Hexagonal NbW2Mo3S6Se6 from first principles

NbW2Mo3S6Se6 was built from WMoS2Se2 (P-6m2; itself made from WS2 by substitution) by replacing 33.3% of the W by Nb in an ordered pattern.

We optimised the atoms and lattice with plane-wave rev-vdW-DF2 in VASP, keeping the symmetry.

Computing times, on virtual CPUs of a shared server
Method | k-points | One run
rev-vdW-DF2 (VASP) | 6×6×2 | 2.6 min on 12 CPUs
One run is the wall time to compute the 18-atom cell from scratch, at fixed geometry with those k-points, plus any analysis of its bands, orbitals and charges, which differs between methods.

The density of states is a broadened average over interpolated bands, and can be 20% or more from the value at the Fermi level itself. The orbitals' densities at the program's own Fermi level add up to more than the rev-vdW-DF2 density of states. Two such values in three are over 10% too low, and some by half. The formation energy's elemental references include the S8 molecule.

data_NbW2Mo3S6Se6
_symmetry_space_group_name_H-M 'P-62m'
_symmetry_Int_Tables_number 189
_cell_length_a 5.655
_cell_length_b 5.655
_cell_length_c 12.534
_cell_angle_alpha 90
_cell_angle_beta 90
_cell_angle_gamma 120
loop_
_atom_site_label
_atom_site_fract_x
_atom_site_fract_y
_atom_site_fract_z
S1 0 0.3404 0.3764
Se1 0 0 0.1348
Se2 0.3333 0.6667 0.1347
Mo1 0 0.3333 0
Nb1 0 0 0.5
W1 0.3333 0.6667 0.5

Property | rev-vdW-DF2
Formation energy (eV/atom) | −0.868
Volume per atom (Å³) | 19.28
Density of states within 0.4 eV of E_F (states/eV per atom) | 0.20

It has no band gap in rev-vdW-DF2.

Its rev-vdW-DF2 energy of mixing from WMoS2Se2 and NbMoS2Se2 in the P-6m2 structure is −8 meV/atom.